Relaxed structures: Ga2Al3Sb5

Films of Ga2Al3Sb5 with (010) faces were cut to different thicknesses. Each has the bulk's composition, and bare surfaces. Indices refer to the conventional cell of the ordered crystal (Cm). On the cubic axes of the simpler crystal in which Al and Ga aren't told apart, (010) is of the type {110}. The in-plane lattice was held at the bulk's, and all atoms relaxed.

Ga2Al3Sb5 (Cm), relaxed in PBE (VASP):
{"group": "Cm", "cell": {"a": 14.598, "b": 4.408, "c": 10.778, "beta": 119.57}, "sites": [["Al", "2a", 0, 0, 0.0004], ["Al", "2a", 0.3, 0.5, 0.1998], ["Al", "2a", 0.4004, 0, 0.6001], ["Ga", "2a", 0.1001, 0.5, 0.4007], ["Ga", "2a", 0.1998, 0, 0.7995], ["Sb", "2a", 0.0001, 0, 0.7502], ["Sb", "2a", 0.0999, 0.5, 0.1506], ["Sb", "2a", 0.2, 0, 0.55], ["Sb", "2a", 0.2996, 0.5, 0.9492], ["Sb", "2a", 0.4, 0, 0.3496]]}

The (010) surface of Ga2Al3Sb5 (Cm), 4.4 Å film, relaxed in PBE (VASP):
20
Lattice="13.1904 0 0 -2.9213 10.375 0 0 0 15.2041" pbc="T T F"
Sb 9.01 1.481 6.231
Sb 3.173 3.544 6.221
Sb 10.496 5.61 6.191
Sb 4.644 7.702 6.202
Sb -1.225 9.785 6.199
Al 3.435 1.111 7.335
Al 10.758 3.195 7.338
Al 4.9 5.279 7.331
Ga -0.963 7.346 7.286
Ga 6.387 9.416 7.307
Al 12.956 0.092 7.873
Ga 7.093 2.159 7.918
Ga 1.253 4.229 7.897
Al 8.57 6.299 7.869
Al 2.702 8.382 7.866
Sb 5.361 0.423 9.013
Sb -0.491 2.514 9.002
Sb 6.831 4.598 9.005
Sb 0.954 6.668 8.973
Sb 8.308 8.731 8.983

The (010) surface of Ga2Al3Sb5 (Cm), 6.6 Å film, relaxed in PBE (VASP):
30
Lattice="13.1904 0 0 -2.9213 10.375 0 0 0 17.4081" pbc="T T F"
Sb 8.753 1.567 6.244
Sb 2.888 3.644 6.237
Sb 10.231 5.721 6.24
Sb 4.379 7.789 6.239
Sb -1.486 9.871 6.241
Ga 6.383 9.417 6.949
Al 3.426 1.128 6.983
Al 10.749 3.201 6.984
Al 4.886 5.266 6.981
Ga -0.957 7.347 6.958
Sb 5.369 0.424 8.704
Ga 7.628 1.969 8.704
Sb -0.491 2.51 8.704
Ga 1.771 4.054 8.704
Sb 6.838 4.584 8.704
Al 9.105 6.117 8.704
Sb 0.978 6.665 8.704
Al 3.254 8.175 8.704
Sb 8.311 8.736 8.704
Al -2.613 10.271 8.704
Al 3.426 1.128 10.425
Al 10.749 3.201 10.424
Al 4.886 5.266 10.428
Ga -0.957 7.347 10.45
Ga 6.383 9.417 10.459
Sb 8.753 1.567 11.164
Sb 2.888 3.644 11.171
Sb 10.231 5.721 11.168
Sb 4.379 7.789 11.169
Sb -1.486 9.871 11.167

The (010) surface of Ga2Al3Sb5 (Cm), 8.8 Å film, relaxed in PBE (VASP):
40
Lattice="13.1904 0 0 -2.9213 10.375 0 0 0 19.6122" pbc="T T F"
Sb 8.749 1.571 6.224
Sb 2.881 3.647 6.215
Sb 10.236 5.717 6.195
Sb 4.38 7.792 6.196
Sb -1.48 9.866 6.203
Ga 6.315 9.441 7.045
Al 3.354 1.153 7.081
Al 10.682 3.227 7.082
Al 4.814 5.294 7.076
Ga -1.021 7.364 7.052
Ga 7.498 2.018 8.583
Ga 1.644 4.092 8.587
Al 8.986 6.155 8.559
Al 3.128 8.229 8.557
Al -2.735 10.312 8.561
Sb 5.288 0.455 8.784
Sb -0.572 2.535 8.784
Sb 6.756 4.619 8.78
Sb 0.9 6.69 8.777
Sb 8.236 8.759 8.769
Sb 8.956 1.503 10.835
Sb 3.101 3.572 10.844
Sb 10.423 5.642 10.828
Sb 4.563 7.723 10.828
Sb -1.299 9.806 10.833
Ga -0.558 7.205 11.029
Ga 6.778 9.279 11.025
Al 3.852 0.968 11.053
Al 11.183 3.042 11.055
Al 5.321 5.125 11.052
Al 12.87 0.107 12.536
Al 8.488 6.341 12.532
Al 2.626 8.415 12.53
Ga 7.035 2.177 12.56
Ga 1.18 4.253 12.567
Sb 5.102 0.53 13.417
Sb 12.436 2.604 13.416
Sb 6.576 4.678 13.41
Sb 0.694 6.759 13.389
Sb 8.015 8.834 13.397
